Crystal record: WAu2Ag (P4/mmm)

This crystal was built from WPd2Ag (P4/mmm) by replacing Pd by Au.

r2SCAN: meta-GGA DFT, gave the structure
HSE06: hybrid DFT, relaxed for itself

Computing times, on virtual CPUs of a shared AMD EPYC server
Method | k-points | One run
r2SCAN | 14×14×5 | 30 s on 1 CPU
r2SCAN+SOC | 14×14×5 | 84 s on 1 CPU
HSE06 | 11×11×4 | 65 s on 4 CPUs
One run is the wall time to compute the 4-atom cell from scratch, at fixed geometry with those k-points, plus any analysis of its bands, orbitals and charges, which differs between methods.

The plasma energy is the unscreened one, from the bands' slopes on the Fermi surface, which was sampled on a fine grid of its own, and not on the k-mesh. It is not the plasmon's energy, which is shifted by transitions between bands. Among metals that have been measured, Drude fits to optical data mostly come within 10% of such values for simple and noble metals. They are up to about 40% lower for transition metals and their compounds, and lower still for strongly correlated ones. The mean over directions is a root mean square, and can be far from the value in any one direction: here the values in the basal plane and along c differ by a factor of up to 1.6. Spin-orbit coupling can matter with Au and W: in tests on metals with 5d elements, it lowered the plasma energy by 5% typically and 17% at most. The product ρλ of resistivity and mean free path follows from the Fermi surface alone, which was sampled on a fine grid of its own, and not on the k-mesh. It assumes one mean free path λ for all electrons, and gives neither ρ nor λ by itself. The smaller it is, the less resistivity a thin film's or wire's surfaces add. As a guide to real films it is rough: among metals that have been measured, fits to resistivity against thickness match it for some, and are larger for most, at times tenfold. The mean over directions is a harmonic one, and can be far from the value in any one direction: here the values in the basal plane and along c differ by a factor of up to 2.1. Spin-orbit coupling can matter with Au and W: in tests on W and Pt, it raised ρλ by 10 to 25%. HSE06 tends to make a metal's bands too wide and its moments too large, so a GGA is often nearer to measurement.

{"space_group": "P4/mmm (No. 123)", "abc_angstrom": [2.835, 2.835, 8.35], "angles": [90, 90, 90], "sites": [["Au", "2h", 0.5, 0.5, 0.2401], ["Ag", "1b", 0, 0, 0.5], ["W", "1a", 0, 0, 0]]}

At 0 K, PBEsol in a DFT program finds no imaginary vibration at the zone centre, though the machine-learned potential PET-MAD-S 1.6 finds it unstable, with imaginary vibration in a supercell of 64 atoms (down to 55i cm⁻¹). In r2SCAN it is unstable against its elements.

Property | r2SCAN | HSE06
Formation energy (eV/atom) | 0.240 | 0.290
Volume per atom (Å³) | 16.77 | 16.81
Drude plasma energy (mean over directions), in eV | 5.79 | n/a
Resistivity times mean free path, ρλ (mean over directions), in 10⁻¹⁶ Ω m² | 10.4 | n/a

It has no band gap in r2SCAN. It has none in HSE06 either.